Relaxed structures: Ti4N3

In Ti4N3, every Ti atom was replaced by Zr, Nb or W. Each began in the structure of Ti4N3, and the atoms and the lattice relaxed within its symmetry.

Ti4N3 (Cmmm), relaxed in PBEsol (VASP):
{"group": "Cmmm", "cell": {"a": 5.918, "b": 8.364, "c": 2.979}, "sites": [["N", "2c", 0, 0.5, 0.5], ["N", "4e", 0.25, 0.25, 0], ["Ti", "4g", 0.2393, 0.5, 0], ["Ti", "4j", 0, 0.2561, 0.5]]}

Ti4N3 (Cmmm), relaxed in r2SCAN-L (VASP):
{"group": "Cmmm", "cell": {"a": 5.965, "b": 8.428, "c": 2.999}, "sites": [["N", "2c", 0, 0.5, 0.5], ["N", "4e", 0.25, 0.25, 0], ["Ti", "4g", 0.241, 0.5, 0], ["Ti", "4j", 0, 0.255, 0.5]]}

Zr4N3 (Cmmm), relaxed in r2SCAN (VASP):
{"group": "Cmmm", "cell": {"a": 6.481, "b": 9.17, "c": 3.263}, "sites": [["N", "2c", 0, 0.5, 0.5], ["N", "4e", 0.25, 0.25, 0], ["Zr", "4g", 0.2405, 0.5, 0], ["Zr", "4j", 0, 0.2545, 0.5]]}

Zr4N3 (Cmmm), relaxed in PBEsol (VASP):
{"group": "Cmmm", "cell": {"a": 6.427, "b": 9.107, "c": 3.239}, "sites": [["N", "2c", 0, 0.5, 0.5], ["N", "4e", 0.25, 0.25, 0], ["Zr", "4g", 0.24, 0.5, 0], ["Zr", "4j", 0, 0.2553, 0.5]]}

Zr4N3 (Cmmm), relaxed in r2SCAN-L (VASP):
{"group": "Cmmm", "cell": {"a": 6.483, "b": 9.179, "c": 3.263}, "sites": [["N", "2c", 0, 0.5, 0.5], ["N", "4e", 0.25, 0.25, 0], ["Zr", "4g", 0.2412, 0.5, 0], ["Zr", "4j", 0, 0.2542, 0.5]]}

Nb4N3 (Cmmm), relaxed in PBEsol (VASP):
{"group": "Cmmm", "cell": {"a": 6.186, "b": 8.63, "c": 3.053}, "sites": [["N", "2c", 0, 0.5, 0.5], ["N", "4e", 0.25, 0.25, 0], ["Nb", "4g", 0.2431, 0, 0], ["Nb", "4j", 0, 0.2442, 0.5]]}

Nb4N3 (Cmmm), relaxed in r2SCAN-L (VASP):
{"group": "Cmmm", "cell": {"a": 6.275, "b": 8.719, "c": 3.061}, "sites": [["N", "2c", 0, 0.5, 0.5], ["N", "4e", 0.25, 0.25, 0], ["Nb", "4g", 0.2404, 0, 0], ["Nb", "4j", 0, 0.2402, 0.5]]}

W4N3 (Cmmm), unstable to distortion according to a learned potential, relaxed in PBEsol (VASP):
{"group": "Cmmm", "cell": {"a": 6.086, "b": 8.485, "c": 2.963}, "sites": [["N", "2c", 0, 0.5, 0.5], ["N", "4e", 0.25, 0.25, 0], ["W", "4g", 0.2186, 0, 0], ["W", "4j", 0, 0.2262, 0.5]]}

W4N3 (Cmmm), unstable to distortion according to a learned potential, relaxed in r2SCAN-L (VASP):
{"group": "Cmmm", "cell": {"a": 6.143, "b": 8.568, "c": 2.988}, "sites": [["N", "2c", 0, 0.5, 0.5], ["N", "4e", 0.25, 0.25, 0], ["W", "4g", 0.2163, 0, 0], ["W", "4j", 0, 0.2246, 0.5]]}

Zr4N3 (Cmmm), held on the lattice of Ti4N3, relaxed in r2SCAN (VASP):
{"group": "Cmmm", "cell": {"a": 5.967, "b": 8.423, "c": 3.0}, "sites": [["N", "2c", 0, 0.5, 0.5], ["N", "4e", 0.25, 0.25, 0], ["Zr", "4g", 0.2495, 0, 0], ["Zr", "4j", 0, 0.2485, 0.5]]}

Zr4N3 (Cmmm), held on the lattice of Ti4N3, relaxed in PBEsol (VASP):
{"group": "Cmmm", "cell": {"a": 5.918, "b": 8.364, "c": 2.979}, "sites": [["N", "2c", 0, 0.5, 0.5], ["N", "4e", 0.25, 0.25, 0], ["Zr", "4g", 0.2494, 0, 0], ["Zr", "4j", 0, 0.2489, 0.5]]}

Zr4N3 (Cmmm), held on the lattice of Ti4N3, relaxed in r2SCAN-L (VASP):
{"group": "Cmmm", "cell": {"a": 5.965, "b": 8.428, "c": 2.999}, "sites": [["N", "2c", 0, 0.5, 0.5], ["N", "4e", 0.25, 0.25, 0], ["Zr", "4g", 0.2489, 0, 0], ["Zr", "4j", 0, 0.2484, 0.5]]}
